Crystal record: ScNbO4 (C2/c)

ScNbO4 was built from YTaO4 (P-4m2; itself made from HfO2 by substitution) by replacing Y by Sc, then relaxing it anew from a structure of space group C2/c, then replacing Ta by Nb.

How was it computed?
PBE: plane-wave DFT, gave the structure
HSE06: hybrid DFT, at the PBE geometry
MACE-MPA-0: machine-learned potential, relaxed for itself
r2SCAN: meta-GGA DFT, relaxed for itself

Computing times, on virtual CPUs of a shared Intel Xeon (Granite Rapids) server
Method | k-points | One run
PBE | 6×6×7 | 1.8 min on 1 CPU
r2SCAN | 6×6×7 | 72 s on 1 CPU
HSE06 | 3×3×4 | 3.8 min on 1 CPU
MACE-MPA-0 | n/a | 1.3 s on 1 CPU
One run is the wall time to compute the 12-atom cell from scratch, at fixed geometry with those k-points, plus any analysis of its bands, orbitals and charges, which differs between methods.

In PBE, the conduction edge lies off the points of symmetry and was only roughly located, which at times puts the electron mass 10% or more off.

What does the calculation predict?
Property | PBE | HSE06 | MACE-MPA-0 | r2SCAN
Band gap (eV) | 3.34 | 4.88 | n/a | 3.80
Formation energy (eV/atom) | −3.036 | n/a | −3.140 | −3.339
Volume per atom (Å³) | 11.26 | n/a | 11.46 | 10.97
Bulk modulus (GPa) | 146 | n/a | 142 | n/a
Harmonic-mean electron mass (m_e) | 1.501 | n/a | n/a | 1.550
Shear modulus (GPa) | 48 | n/a | 48 | n/a
Debye temperature from elasticity (K) | 465 | n/a | 467 | n/a

In PBE the gap is indirect; the valence edge is mainly O p; the conduction edge is mainly Nb d and Sc d.

What is known of its stability?
At 0 K, PBE finds no imaginary vibration at the zone centre.

Where are the atoms?
data_ScNbO4
_symmetry_space_group_name_H-M 'C2/c'
_symmetry_Int_Tables_number 15
_cell_length_a 6.866
_cell_length_b 10.711
_cell_length_c 4.979
_cell_angle_alpha 90
_cell_angle_beta 132.42
_cell_angle_gamma 90
loop_
_atom_site_label
_atom_site_fract_x
_atom_site_fract_y
_atom_site_fract_z
O1 0.2542 0.0347 0.2264
O2 0.32 0.2891 0.3275
Sc1 0 0.3715 0.25
Nb1 0 0.1101 0.75

Sc has 8 O at 2.15 to 2.38 Å; Nb has 4 O at 1.87 to 1.93 Å.